Sr5V3Ni2O15 (P-3m1)

The starting structure is that of BaVO3 (P-3m1), with the V on one of its sites replaced by Ni, and Ba replaced by Sr.

Method
VASP relaxed the atoms and the lattice in PBE+U, with PBE PAW potentials (O, V_pv, Ni_pv, Sr_sv), a 520 eV cutoff, Gaussian smearing of 0.05 eV, U = 3.25 eV on V d, U = 6.2 eV on Ni d and 5×5×2 k-points along the computed cell's own vectors. r2SCAN was run once at that geometry, with no U, from the same starting spins. The spins are collinear and spin–orbit coupling is left out, so no moment has an orbital part. An atom's moment is the part within a sphere round it, so the atoms' moments needn't add up to the cell's. In a test, such moments on V to Ni lay typically 0.2 to 0.4 μB from measured ordered moments. In a test, a search of spin orders like the one below ended with antiparallel spins for three in four known antiferromagnets, and with parallel ones for seven in eight ferromagnets.

Computing times, on virtual CPUs of a shared server
Method | k-points | Work | Runs | Total CPU time
PBE+U (VASP) | 5×5×2 | 1 cell of 25 atoms, relaxed | 8 | 6 h
r2SCAN (VASP) | 5×5×2 | 1 cell of 25 atoms, fixed geometry | 1 | 70 min
A total includes any relaxation, mostly from another method's geometry, and further runs for band edges, spin states, other properties or references, whose cells and meshes can differ.

A machine-learned potential finds that the relaxed structure, once disturbed, distorts and gains about 10 meV per atom or more. In a metal, r2SCAN tends to overstate moments. The PBE+U formation energy is against the pure elements, each relaxed by the same method but with no U on V or Ni. It includes the fitted corrections of Wang et al. (2021) that the Materials Project uses: −0.687 eV for each O, −1.700 eV for each V and −2.541 eV for each Ni. In a test on known compounds, such values lay typically 0.05 eV per atom from measured enthalpies, and over 0.18 in one case of ten. It doesn't show whether the crystal is stable against other compounds.

Structure
The crystal is trigonal, P-3m1 (No. 164), with a = 5.539 Å, c = 11.548 Å. These and the sites are of the conventional cell, and the computed one has 25 atoms.

Element | Site | Position | Spin moment in PBE+U (μB) | Spin moment in r2SCAN (μB)
O | 6i | 0.3181, 0.1591, 0.4014 | −0.04 | 0.02
O | 6i | 0.1733, 0.3467, 0.1879 | −0.01 | 0.01
O | 3e | 0, 1/2, 0 | −0.07 | −0.03
V | 1b | 0, 0, 1/2 | 0.07 | 0.02
V | 2d | 1/3, 2/3, 0.1027 | 0.11 | 0.08
Ni | 2c | 0, 0, 0.2818 | 1.68 | 1.35
Sr | 2d | 1/3, 2/3, 0.4106 | 0.01 | 0.01
Sr | 2d | 2/3, 1/3, 0.2150 | 0.00 | 0.00
Sr | 1a | 0, 0, 0 | 0.00 | 0.00

Results
Net spin moment of the 25-atom cell: PBE+U gives 3.01 μB, r2SCAN gives 3.00 μB
Formation energy: PBE+U gives −2.565 eV/atom
Volume: PBE+U gives 12.27 Å³ per atom

In PBE+U the state given has parallel spins, and no gap or one of under 0.1 eV. Its spins started with sizes of 3 μB on V and 3 μB on Ni. The crystal was first relaxed from a start with parallel spins, and one other pattern of signs was then tried at that geometry. The first state is the one given. The other had antiparallel spins that cancel, and lay 26 meV per atom of Ni above it. An order that wasn't tried may lie lower. The relaxation kept the symmetry of the atoms and their starting spins. Any distortions of under 0.02 Å were then averaged out.